Relaxed structures: TaNbC2

Biaxial strain was applied to TaNbC2 in the (10-10) plane. Positive strain is tensile. The atoms and the rest of the lattice relaxed, so that the only stress is the imposed one.

TaNbC2 (P-6m2), -1.2% biaxial strain in the (10-10) plane, relaxed in PBE (GPAW):
{"group": "Amm2", "cell": {"a": 10.594, "b": 3.107, "c": 5.485}, "sites": [["C", "2a", 0, 0, 0.6644], ["C", "2b", 0.5, 0, 0.3356], ["C", "4c", 0.2509, 0, 0], ["Nb", "4c", 0.1345, 0, 0.3324], ["Ta", "4c", 0.3655, 0, 0.6676]]}

TaNbC2 (P-6m2), +1.2% biaxial strain in the (10-10) plane, relaxed in PBE (GPAW):
{"group": "Amm2", "cell": {"a": 10.851, "b": 3.182, "c": 5.406}, "sites": [["C", "2a", 0, 0, 0.3314], ["C", "2b", 0.5, 0, 0.6687], ["C", "4c", 0.2512, 0, 0], ["Nb", "4c", 0.1346, 0, 0.6657], ["Ta", "4c", 0.3657, 0, 0.3343]]}

TaNbC2 (P-6m2), +2.4% biaxial strain in the (10-10) plane, relaxed in PBE (GPAW):
{"group": "Amm2", "cell": {"a": 10.98, "b": 3.22, "c": 5.367}, "sites": [["C", "2a", 0, 0, 0.6699], ["C", "2b", 0.5, 0, 0.33], ["C", "4c", 0.2514, 0, 0.0001], ["Nb", "4c", 0.1346, 0, 0.3352], ["Ta", "4c", 0.3658, 0, 0.6648]]}

TaNbC2 (P-6m2), +2.4% biaxial strain in the (10-10) plane, other dimensions held, relaxed in PBE (GPAW):
{"group": "Amm2", "cell": {"a": 10.98, "b": 3.22, "c": 5.446}, "sites": [["C", "2a", 0, 0, 0.6683], ["C", "2b", 0.5, 0, 0.3315], ["C", "4c", 0.2516, 0, 0.0001], ["Nb", "4c", 0.1348, 0, 0.3344], ["Ta", "4c", 0.3656, 0, 0.6656]]}
